La2Nb2O9 (C2/m)

La2Nb2O9 was derived from La2Ta2O9 (C2/m) by replacing Ta by Nb.

Method
Quantum ESPRESSO relaxed the cell in PBEsol, with GBRV 1.5 ultrasoft PBEsol pseudopotentials, cutoffs of 50 Ry for the orbitals and 400 Ry for the density, and Gaussian smearing of 0.1 eV. A copy was also relaxed with the machine-learned potential PET-OMat-S.

Computing times, on virtual CPUs of a shared server
Method | k-points | One run
PBEsol (Quantum ESPRESSO) | 8×5×8 | 3.3 min on 16 CPUs
r2SCAN+rVV10 (VASP) | 8×5×8 | not given
HSE03 (VASP) | 4×3×4 | not given
PET-OMat-S | n/a | under 1 s on 1 CPU
One run is the wall time to compute the 13-atom cell from scratch, at fixed geometry with those k-points, plus any analysis of its bands, orbitals and charges, which differs between methods.

A machine-learned potential finds that this structure, once disturbed, distorts and gains at least 82 meV per atom.

Structure
The crystal is monoclinic, C2/m (No. 12), with a = 15.406 Å, b = 3.858 Å, c = 6.737 Å, β = 108.9°. Its sites are O 4i (0.0758, 0, 0.147), 4i (0.4525, 0, 0.167), 2c (0, 0, 1/2), 4i (0.8253, 0, 0.087), 4i (0.2590, 0, 0.465); La 4i (0.6869, 0, 0.176); Nb 4i (0.0403, 0, 0.799). Nb has 6 O at 1.90 to 2.23 Å.

Properties
Method | Formation energy (eV/atom) | Volume per atom (Å³)
PBEsol | −2.801 | 14.57
PET-OMat-S | n/a | 15.25

It has no band gap in PBEsol.

Stability
At 0 K, PET-OMat-S finds it unstable, with imaginary vibration at the zone centre (down to 561i cm⁻¹).